Relaxed structures: Ag3PtF7

One point defect at a time was put into Ag3PtF7: Pt-on-Ag antisite (8-fold site); Pt interstitial. The perfect cell has 33 atoms. Its lattice was held, and the atoms relaxed.

A neutral Pt-on-Ag antisite (8-fold site) in Ag3PtF7 (Cm), 33-atom cell, spin-polarized, relaxed in PBEsol:
33
Lattice="0 7.256 0 5.4012 0 5.1922 7.5392 -3.628 -4.9493" pbc="T T T"
F 6.094 0.031 -3.986
F 8.305 -1.43 -3.921
F 8.372 1.386 -3.932
Ag 5.958 1.922 -2.707
Ag 6.217 -1.997 -2.619
F 8.327 -2.701 -1.523
F 5.668 3.575 -1.367
F 9.652 -0.023 -1.259
F 5.907 -0.057 -1.163
F 3.653 5.817 -1.179
F 3.739 1.458 -1.065
F 10.433 3.246 -0.609
F 7.973 1.859 -0.311
Pt 4.34 -0.047 -0.013
Ag 3.905 3.604 0.091
Pt 8.696 3.698 0.189
Pt 8.503 0.062 0.479
Ag 12.507 3.564 0.517
F 9.335 -1.746 0.874
F 7.005 4.144 1.04
F 4.897 5.701 1.089
F 2.787 -0.034 1.17
F 5.022 1.345 1.187
F 9.129 2.854 1.887
Ag 2.904 2.035 2.322
Ag 2.922 5.137 2.343
Ag 7.28 1.518 2.443
Ag 7.027 5.917 2.399
F 4.919 5.008 3.834
F 4.807 2.227 3.88
F 6.578 0.067 3.953
F 7.169 3.549 3.951
Pt 5.548 3.61 5.025

A neutral Pt interstitial in Ag3PtF7 (Cm), 33-atom cell, relaxed in PBEsol:
34
Lattice="0 7.256 0 5.4012 0 5.1922 7.5392 -3.628 -4.9493" pbc="T T T"
Pt 8.535 1.568 -3.916
Ag 6.051 2.114 -2.844
Ag 5.963 -2.02 -2.683
F 8.063 0.302 -2.522
F 5.08 3.618 -1.548
F 3.375 1.204 -1.377
F 5.907 0.305 -1.224
F 7.959 -1.964 -1.114
F 7.879 2.467 -1.06
F 10.169 0.34 -1.024
F 3.935 -1.346 -0.872
F 10.214 3.785 -0.866
F 1.401 6.498 -0.406
Pt 4.413 0.322 0.002
Ag 8.15 0.254 0.006
Pt 8.505 3.877 0.094
Ag 3.545 3.881 0.234
Ag 12.214 3.718 0.315
F 0.812 1.902 0.719
F 4.957 1.996 0.826
F 11.533 -0.414 0.948
F 6.844 4.008 1.056
F 9.116 -1.913 1.244
F 2.99 0.323 1.35
F 9.045 2.417 1.281
F 5.468 -0.564 1.396
Ag 6.98 1.447 2.259
Ag 2.609 2.391 2.4
Ag 3.198 5.538 2.51
Ag 7.328 5.838 2.67
F 5.096 4.809 3.542
F 4.97 1.804 3.582
F 7.235 3.435 3.713
Pt 5.593 3.364 4.777
